Relaxed structures: YSc6GaN8

One point defect at a time was put into YSc6GaN8: Sc vacancy (site 3 of 6); Sc vacancy (site 5 of 6); N interstitial. The perfect cell has 32 atoms. Its lattice was held, and the atoms relaxed.

A neutral Sc vacancy (site 3 of 6) in YSc6GaN8 (Pmm2), 32-atom cell, spin-polarized, relaxed in r2SCAN:
31
Lattice="-4.5454 4.533 0 4.5454 4.533 0 0 -4.533 -9.0533" pbc="T T T"
N 0 -2.206 -8.977
N -2.226 0 -9.024
N 2.226 0 -9.024
N 0 2.206 -8.977
Sc -2.273 2.266 -9.018
Sc 2.273 2.266 -9.018
Ga 0 4.533 -8.938
N 0 0 -6.968
N 0 4.533 -6.915
Sc 0 -2.232 -6.801
Sc -2.232 0 -6.799
Sc 2.232 0 -6.799
Sc 0 2.232 -6.801
N -2.273 2.266 -6.795
N 2.273 2.266 -6.795
Sc -2.273 2.266 -4.59
Sc 2.273 2.266 -4.59
N 0 2.406 -4.641
Sc 0 4.533 -4.609
N 0 6.66 -4.641
N -2.15 4.533 -4.525
N 2.15 4.533 -4.525
Y 0 2.201 -2.313
N -2.273 2.266 -2.255
N 2.273 2.266 -2.255
Y 0 6.865 -2.313
Sc -2.256 4.533 -2.24
N 0 4.533 -2.165
Sc 2.256 4.533 -2.24
N 0 0 -1.849
Ga 0 4.533 -0.06

A neutral Sc vacancy (site 3 of 6) in YSc6GaN8 (Pmm2), 32-atom cell, spin-polarized, relaxed in PBEsol (doubtful):
31
Lattice="-4.516 4.5026 0 4.516 4.5026 0 0 -4.5026 -9.0021" pbc="T T T"
N -2.229 0 -8.98
N 2.229 0 -8.98
Sc -2.258 2.251 -8.968
Sc 2.258 2.251 -8.968
N 0 -2.238 -8.929
N 0 2.238 -8.929
Ga 0 4.503 -8.902
N 0 0 -6.956
Sc 0 -2.21 -6.757
Sc -2.207 0 -6.752
Sc 2.207 0 -6.752
Sc 0 2.21 -6.757
N -2.258 2.251 -6.753
N 2.258 2.251 -6.753
N 0 4.503 -6.845
Sc -2.258 2.251 -4.558
Sc 2.258 2.251 -4.558
N 0 2.388 -4.611
Sc 0 4.503 -4.584
N 0 6.618 -4.611
N -2.14 4.503 -4.501
N 2.14 4.503 -4.501
Y 0 2.193 -2.295
Y 0 6.813 -2.295
N -2.258 2.251 -2.244
N 2.258 2.251 -2.244
Sc -2.252 4.503 -2.236
N 0 4.503 -2.15
Sc 2.252 4.503 -2.236
N 0 0 -1.897
Ga 0 4.503 -0.005

A neutral Sc vacancy (site 5 of 6) in YSc6GaN8 (Pmm2), 32-atom cell, spin-polarized, relaxed in r2SCAN:
31
Lattice="-4.5454 4.533 0 4.5454 4.533 0 0 -4.533 -9.0533" pbc="T T T"
Sc 2.261 -2.208 -8.968
N 0.014 -2.075 -9.027
N -2.472 0.006 -9.019
N 2.647 0.017 -9.039
N 0.01 1.838 -8.958
Sc 2.245 2.24 -8.967
Ga -0.24 -0.11 -8.759
Ga 0.001 -4.059 -8.602
Sc -2.339 -0.002 -6.762
N -0.033 0.036 -6.798
Sc 2.277 -0.011 -6.794
N -2.155 2.276 -6.805
Sc -0.015 2.271 -6.8
N 2.126 2.257 -6.804
N 0.005 4.437 -6.749
N -2.286 0.002 -4.575
Sc -0.016 -0.036 -4.608
N 2.262 0.001 -4.596
Sc -2.32 2.27 -4.619
N -0.013 2.266 -4.622
Sc 2.291 2.264 -4.623
Sc -0.019 4.566 -4.593
N 4.531 2.27 -4.498
N 0.012 0.008 -2.476
N -0.017 4.534 -2.415
Y -0.011 2.283 -2.282
Sc -2.321 4.54 -2.271
Sc 2.299 4.542 -2.266
N -2.289 2.268 -2.24
N 2.264 2.279 -2.237
Y -0.013 6.794 -2.151

A neutral Sc vacancy (site 5 of 6) in YSc6GaN8 (Pmm2), 32-atom cell, spin-polarized, relaxed in PBEsol (doubtful):
31
Lattice="-4.516 4.5026 0 4.516 4.5026 0 0 -4.5026 -9.0021" pbc="T T T"
N 0.009 -2.072 -8.982
N -2.448 0.006 -8.972
N 2.582 0.013 -8.987
Sc 2.237 -2.202 -8.917
N 0.007 1.867 -8.912
Sc 2.245 2.236 -8.916
Ga -0.19 -0.095 -8.713
Ga 0 -4.079 -8.589
Sc 2.249 -0.012 -6.756
Sc -0.015 2.242 -6.76
N 2.115 2.241 -6.771
N -2.144 2.254 -6.77
Sc -2.304 -0.005 -6.731
N -0.03 0.052 -6.739
N 0.002 4.403 -6.709
Sc -0.016 -0.045 -4.587
N 2.246 0 -4.566
N -0.014 2.248 -4.59
Sc 2.29 2.248 -4.594
Sc -2.319 2.252 -4.591
Sc -0.018 4.548 -4.57
N -2.27 0 -4.549
N -0.014 6.746 -4.452
N 0.008 0.016 -2.439
N -0.015 4.507 -2.39
Y -0.013 2.271 -2.278
Sc -2.299 4.515 -2.257
Sc 2.273 4.516 -2.25
N -2.273 2.254 -2.229
N 2.247 2.262 -2.227
Y -0.013 6.762 -2.147

A neutral N interstitial in YSc6GaN8 (Pmm2), 32-atom cell, relaxed in r2SCAN:
33
Lattice="-4.5454 4.533 0 4.5454 4.533 0 0 -4.533 -9.0533" pbc="T T T"
Sc -2.263 -2.172 -9.002
N -1.93 0.043 -8.982
N 2.26 0.051 -9.044
Sc -2.324 2.179 -9.011
N 0.035 -2.093 -8.936
N 0.008 2.32 -8.927
Ga 0.025 -0.057 -8.808
Ga -0.33 4.332 -8.727
Sc 0.008 -2.252 -6.798
Sc -2.262 0.025 -6.816
N 0.052 0.04 -6.767
Sc 2.232 0.032 -6.763
N -2.274 2.282 -6.797
Sc 0.005 2.268 -6.776
N 2.278 2.3 -6.8
N -0.001 4.564 -6.833
N 0.008 -2.232 -4.617
N -2.28 0.031 -4.587
Sc -0.015 0.024 -4.627
N 2.295 0.031 -4.577
Sc -2.277 2.289 -4.572
N 0.007 2.299 -4.614
Sc 2.276 2.304 -4.567
Sc -0.003 4.561 -4.577
N -0.139 0.035 -2.53
N 0.043 4.578 -2.414
N -2.269 2.303 -2.262
N 2.28 2.308 -2.279
Sc -2.215 4.571 -2.288
Sc 2.177 4.568 -2.274
Y 0.003 2.335 -2.212
Y 0.004 6.808 -2.204
N 0.493 0.108 -1.345

A neutral N interstitial in YSc6GaN8 (Pmm2), 32-atom cell, relaxed in PBEsol:
33
Lattice="-4.516 4.5026 0 4.516 4.5026 0 0 -4.5026 -9.0021" pbc="T T T"
Sc -2.253 -2.155 -8.952
N 2.236 0.047 -8.998
Sc -2.305 2.171 -8.961
N 0.027 -2.112 -8.888
N -1.923 0.038 -8.939
N 0.007 2.3 -8.879
Ga 0.039 -0.04 -8.779
Ga -0.322 4.337 -8.663
Sc 0.005 -2.233 -6.756
Sc -2.244 0.025 -6.774
N -2.261 2.267 -6.762
N 2.26 2.283 -6.763
N -0.003 4.533 -6.771
N 0.046 0.036 -6.726
Sc 2.213 0.03 -6.72
Sc 0.004 2.255 -6.737
N 0.01 -2.216 -4.586
N -2.263 0.03 -4.56
Sc -0.017 0.025 -4.599
N 2.284 0.031 -4.552
N 0.009 2.282 -4.584
Sc -0.006 4.531 -4.552
Sc -2.264 2.273 -4.542
Sc 2.257 2.289 -4.54
N -0.124 0.038 -2.517
N 0.044 4.547 -2.39
N -2.254 2.284 -2.257
N 2.265 2.291 -2.27
Sc -2.199 4.54 -2.287
Sc 2.164 4.538 -2.266
Y 0.003 2.317 -2.201
Y 0.004 6.766 -2.194
N 0.496 0.096 -1.336
